PbGe9 (Imm2)

This crystal was built from SnGe9 (Imm2; itself made from Ge by substitution) by replacing Sn by Pb.

We optimised the atoms and lattice with plane-wave PBE in GPAW, keeping the symmetry. For comparison we relaxed it with the machine-learned potential PET-OMat-S.

Computing times, on virtual CPUs of a shared server
Method | k-points | One run
PBE (GPAW) | 7×7×7 | 4.3 min on 8 CPUs
r2SCAN (GPAW) | 7×7×7 | 27 min on 8 CPUs
PET-OMat-S | n/a | under 1 s on 1 CPU
One run is the wall time to compute the 10-atom cell from scratch, at fixed geometry with those k-points, plus any analysis of its bands, orbitals and charges, which differs between methods.

The density of states is a broadened average over interpolated bands, and can be 20% or more from the value at the Fermi level itself.

The crystal is orthorhombic (Imm2). Its primitive cell in fractional coordinates:
a, b, c = 4.154, 5.915, 11.032 Å; α, β, γ = 74.45°, 100.85°, 90°
Ge 0.3908 0.6185 0.7816
Ge 0.8959 0.8536 0.7918
Ge 0 0.9594 0
Ge 0.6092 0.4002 0.2184
Ge 0.1041 0.6454 0.2082
Ge 0.1998 0.809 0.3997
Ge 0.7041 0.0474 0.4082
Ge 0.8002 0.2087 0.6003
Ge 0.2959 0.4556 0.5918
Pb 0.5 0.2522 0

Method | Formation energy (eV/atom) | Volume per atom (Å³) | Bulk modulus (GPa) | Density of states at E_F (states/eV per atom)
PBE | 0.070 | 25.61 | n/a | 0.08
PET-OMat-S | 0.075 | 25.68 | 51 | n/a

It has no band gap in PBE, and the states at the Fermi level are mainly Ge p and Ge s.

At 0 K, PET-OMat-S finds no imaginary vibration in a supercell of 80 atoms. In PBE it is unstable against its elements.